Trigonal Cs2K2BeAs2 from first principles

The starting structure is a calculated one, made by putting other elements into a structure from the Materials Project or the Crystallography Open Database and relaxing it with the learned potential PET-OMat.

How was it computed?
HSE06: hybrid DFT (our DFT code), gave the structure
r2SCAN: meta-GGA DFT (our DFT code), relaxed for itself
LDA+SOC: plane-wave DFT (our DFT code), relaxed for itself
PET-MAD-S 1.6: machine-learned potential, relaxed for itself

Computing times, on virtual CPUs of a shared AMD EPYC server
Method | k-points | One run
HSE06 (our DFT code) | 5×5×5 | 38 s on 4 CPUs
r2SCAN (our DFT code) | 5×5×5 | 38 s on 1 CPU
LDA+SOC (our DFT code) | 5×5×5 | 40 s on 1 CPU
SCAN (VASP) | 5×5×5 | not given
TM (VASP) | 5×5×5 | not given
HISS (our DFT code) | 3×3×3 | 48 s on 1 CPU
PET-MAD-S 1.6 | n/a | under 1 s on 1 CPU
One run is the wall time to compute the 7-atom cell from scratch, at fixed geometry with those k-points, plus any analysis of its bands, orbitals and charges, which differs between methods. Semilocal runs correct the energies, forces and stresses of HISS (our DFT code) for a coarse k-mesh, and a single run's time leaves them out.

Where are the atoms?
Trigonal, R-3m (No. 166, hexagonal axes), with a = 5.836 Å, c = 28.131 Å
Be 3a (0, 0, 0)
K 6c (0, 0, 0.3714)
As 6c (0, 0, 0.0737)
Cs 6c (0, 0, 0.2082)

What does the calculation predict?
Property | HSE06 | r2SCAN | LDA+SOC | PET-MAD-S 1.6
Band gap (eV) | 1.34 | 1.12 | 0.76 | n/a
Formation energy (eV/atom) | −0.464 | −0.555 | −0.433 | −0.548
Volume per atom (Å³) | 39.51 | 39.24 | 35.46 | 38.90
Bulk modulus (GPa) | n/a | n/a | n/a | 16
Harmonic-mean electron mass (m_e) | n/a | 0.296 | 0.261 | n/a
Harmonic-mean hole mass (m_e) | n/a | 1.62 | 1.32 | n/a
Shear modulus (GPa) | n/a | n/a | n/a | 5

In HSE06 the gap is indirect.

What is known of its stability?
At 0 K, HSE06 finds no imaginary vibration at the zone centre.